Relaxed structures: Ga4AlP5

Hydrostatic pressure was applied to Ga4AlP5. The atoms and the lattice relaxed at each pressure.

Ga4AlP5 (I-4m2), relaxed in optB88-vdW (Quantum ESPRESSO):
{"group": "I-4m2", "cell": {"a": 3.891, "c": 27.443}, "sites": [["Al", "2a", 0, 0, 0], ["Ga", "4e", 0, 0, 0.2], ["Ga", "4e", 0, 0, 0.4], ["P", "2d", 0, 0.5, 0.75], ["P", "4f", 0, 0.5, 0.15], ["P", "4f", 0, 0.5, 0.5497]]}

Ga4AlP5 (I-4m2), at 1.5 GPa, relaxed in r2SCAN (VASP):
{"group": "I-4m2", "cell": {"a": 3.838, "c": 27.091}, "sites": [["Al", "2a", 0, 0, 0], ["Ga", "4e", 0, 0, 0.2001], ["Ga", "4e", 0, 0, 0.3997], ["P", "2d", 0, 0.5, 0.75], ["P", "4f", 0, 0.5, 0.1502], ["P", "4f", 0, 0.5, 0.5501]]}

Ga4AlP5 (I-4m2), at 1.5 GPa, relaxed in PBEsol (VASP):
{"group": "I-4m2", "cell": {"a": 3.831, "c": 27.022}, "sites": [["Al", "2a", 0, 0, 0], ["Ga", "4e", 0, 0, 0.2001], ["Ga", "4e", 0, 0, 0.3996], ["P", "2d", 0, 0.5, 0.75], ["P", "4f", 0, 0.5, 0.1503], ["P", "4f", 0, 0.5, 0.5503]]}

Ga4AlP5 (I-4m2), at 3 GPa, relaxed in r2SCAN (VASP):
{"group": "I-4m2", "cell": {"a": 3.819, "c": 26.957}, "sites": [["Al", "2a", 0, 0, 0], ["Ga", "4e", 0, 0, 0.2001], ["Ga", "4e", 0, 0, 0.3997], ["P", "2d", 0, 0.5, 0.75], ["P", "4f", 0, 0.5, 0.1502], ["P", "4f", 0, 0.5, 0.5501]]}

Ga4AlP5 (I-4m2), at 3 GPa, relaxed in PBEsol (VASP):
{"group": "I-4m2", "cell": {"a": 3.81, "c": 26.879}, "sites": [["Al", "2a", 0, 0, 0], ["Ga", "4e", 0, 0, 0.2001], ["Ga", "4e", 0, 0, 0.3996], ["P", "2d", 0, 0.5, 0.75], ["P", "4f", 0, 0.5, 0.1503], ["P", "4f", 0, 0.5, 0.5503]]}

Ga4AlP5 (I-4m2), at 4.5 GPa, relaxed in r2SCAN (VASP):
{"group": "I-4m2", "cell": {"a": 3.8, "c": 26.83}, "sites": [["Al", "2a", 0, 0, 0], ["Ga", "4e", 0, 0, 0.2001], ["Ga", "4e", 0, 0, 0.3997], ["P", "2d", 0, 0.5, 0.75], ["P", "4f", 0, 0.5, 0.1502], ["P", "4f", 0, 0.5, 0.5501]]}

Ga4AlP5 (I-4m2), at 4.5 GPa, relaxed in PBEsol (VASP):
{"group": "I-4m2", "cell": {"a": 3.792, "c": 26.746}, "sites": [["Al", "2a", 0, 0, 0], ["Ga", "4e", 0, 0, 0.2001], ["Ga", "4e", 0, 0, 0.3996], ["P", "2d", 0, 0.5, 0.75], ["P", "4f", 0, 0.5, 0.1503], ["P", "4f", 0, 0.5, 0.5504]]}

Ga4AlP5 (I-4m2), at 6 GPa, relaxed in r2SCAN (VASP):
{"group": "I-4m2", "cell": {"a": 3.784, "c": 26.708}, "sites": [["Al", "2a", 0, 0, 0], ["Ga", "4e", 0, 0, 0.2001], ["Ga", "4e", 0, 0, 0.3997], ["P", "2d", 0, 0.5, 0.75], ["P", "4f", 0, 0.5, 0.1502], ["P", "4f", 0, 0.5, 0.5501]]}

Ga4AlP5 (I-4m2), at 6 GPa, relaxed in PBEsol (VASP):
{"group": "I-4m2", "cell": {"a": 3.774, "c": 26.622}, "sites": [["Al", "2a", 0, 0, 0], ["Ga", "4e", 0, 0, 0.2002], ["Ga", "4e", 0, 0, 0.3996], ["P", "2d", 0, 0.5, 0.75], ["P", "4f", 0, 0.5, 0.1503], ["P", "4f", 0, 0.5, 0.5504]]}

Ga4AlP5 (I-4m2), at 6 GPa, relaxed in optB88-vdW (Quantum ESPRESSO):
{"group": "I-4m2", "cell": {"a": 3.806, "c": 26.846}, "sites": [["Al", "2a", 0, 0, 0], ["Ga", "4e", 0, 0, 0.2], ["Ga", "4e", 0, 0, 0.3999], ["P", "2d", 0, 0.5, 0.75], ["P", "4f", 0, 0.5, 0.1501], ["P", "4f", 0, 0.5, 0.5498]]}
